Mg5Eu6C (R-3c)

The starting structure is that of Sr6Ga5N (R-3c), with Sr replaced by Eu, Ga replaced by Mg, and N replaced by C.

VASP relaxed the atoms and the lattice in PBE+U, with PBE PAW potentials (C, Mg, Eu), a 520 eV cutoff, Gaussian smearing of 0.1 eV, U = 6 eV on Eu f and 4×4×4 k-points along the computed cell's own vectors. The spins are collinear and spin–orbit coupling is left out, so no moment has an orbital part. An atom's moment is the part within a sphere round it, so the atoms' moments needn't add up to the cell's. In a test, a search of spin orders like the one below ended with antiparallel spins for three in four known antiferromagnets, and with parallel ones for seven in eight ferromagnets.

Computing times, on virtual CPUs of a shared Intel Xeon server
Method | k-points | Work | Runs | Total CPU time
PBE+U (VASP) | 4×4×4 | 1 cell of 24 atoms, relaxed | 6 | 54 h
A total includes any relaxation, mostly from another method's geometry, and further runs for band edges, spin states, other properties or references, whose cells and meshes can differ.

The PBE+U formation energy is against the pure elements, each relaxed by the same method, and has no fitted corrections. In a test on known compounds, such values lay typically 0.05 eV per atom from measured enthalpies, and over 0.18 in one case of ten.

Net spin moment of the 24-atom cell: PBE+U gives 88.37 μB
Formation energy: PBE+U gives 0.075 eV/atom
Volume: PBE+U gives 34.14 Å³ per atom

In PBE+U the state given has parallel spins, and no gap or one of under 0.1 eV. Its spins started with sizes of 7 μB on Eu. The crystal was first relaxed from a start with parallel spins, and two other patterns of signs were then tried at that geometry. The first state is the one given. The nearest other had antiparallel spins that cancel, and lay 6 meV per atom of Eu above it. So small a difference leaves the true order open. The relaxation kept the symmetry of the atoms and their starting spins. Any distortions of under 0.02 Å were then averaged out.

As the formation energy is positive, the crystal is unstable against its elements in this method.

The crystal is trigonal (R-3c). Its 24-atom cell in POSCAR format:
Mg5Eu6C
1.0
3.9484 6.8388 0
-3.9484 6.8388 0
0 -4.5592 15.1712
C Mg Eu
2 10 12
Direct
0 0 0
0.5 0.5 0.5
0.25 0.4732 0.75
0.307 0.307 0.9209
0.807 0.807 0.4209
0.193 0.193 0.5791
0.693 0.693 0.0791
0.0268 0.25 0.75
0.4732 0.0268 0.75
0.75 0.5268 0.25
0.9732 0.75 0.25
0.5268 0.9732 0.25
0.7217 0.1334 0.0999
0.2448 0.7217 0.0999
0.1334 0.2448 0.0999
0.7783 0.2552 0.4001
0.3666 0.7783 0.4001
0.2552 0.3666 0.4001
0.2783 0.8666 0.9001
0.7552 0.2783 0.9001
0.8666 0.7552 0.9001
0.2217 0.7448 0.5999
0.6334 0.2217 0.5999
0.7448 0.6334 0.5999

Spin moments in μB, in the same order of atoms:
PBE+U: −0.11 −0.11 0.01 0.01 0.01 0.01 0.01 0.01 0.01 0.01 0.01 0.01 6.78 6.78 6.78 6.78 6.78 6.78 6.78 6.78 6.78 6.78 6.78 6.78